Relaxed structures: Zr3NbC4

A uniaxial stress strained Zr3NbC4 along [1-100]. Positive strain is tensile. Indices refer to the conventional cell of the ordered crystal (R-3m). On the cubic axes of the simpler crystal in which Zr and Nb aren't told apart, [1-100] is of the type <211>. The atoms and the rest of the lattice relaxed, so that the only stress is the imposed one.

Zr3NbC4 (R-3m), -1.2% uniaxial strain along [1-100], relaxed in PBE (VASP):
{"group": "C2/m", "cell": {"a": 5.624, "b": 3.295, "c": 10.937, "beta": 99.78}, "sites": [["C", "4i", 0.124, 0, 0.3723], ["C", "4i", 0.128, 0.5, 0.8833], ["Nb", "2a", 0, 0, 0], ["Zr", "2d", 0, 0.5, 0.5], ["Zr", "4i", 0.2487, 0.5, 0.2462]]}

Zr3NbC4 (R-3m), +1.2% uniaxial strain along [1-100], relaxed in PBE (VASP):
{"group": "C2/m", "cell": {"a": 5.76, "b": 3.279, "c": 10.891, "beta": 100.21}, "sites": [["C", "4i", 0.1241, 0, 0.3723], ["C", "4i", 0.1274, 0.5, 0.8833], ["Nb", "2a", 0, 0, 0], ["Zr", "2d", 0, 0.5, 0.5], ["Zr", "4i", 0.2487, 0.5, 0.2461]]}

Zr3NbC4 (R-3m), +2.4% uniaxial strain along [1-100], relaxed in PBE (VASP):
{"group": "C2/m", "cell": {"a": 5.829, "b": 3.272, "c": 10.867, "beta": 100.36}, "sites": [["C", "4i", 0.1242, 0, 0.3723], ["C", "4i", 0.127, 0.5, 0.8833], ["Nb", "2a", 0, 0, 0], ["Zr", "2d", 0, 0.5, 0.5], ["Zr", "4i", 0.2487, 0.5, 0.246]]}

Zr3NbC4 (R-3m), +2.4% uniaxial strain along [1-100], other dimensions held, relaxed in PBE (VASP):
{"group": "C2/m", "cell": {"a": 5.829, "b": 3.286, "c": 10.922, "beta": 100.25}, "sites": [["C", "4i", 0.1242, 0, 0.3723], ["C", "4i", 0.1272, 0.5, 0.8833], ["Nb", "2a", 0, 0, 0], ["Zr", "2d", 0, 0.5, 0.5], ["Zr", "4i", 0.2487, 0.5, 0.246]]}
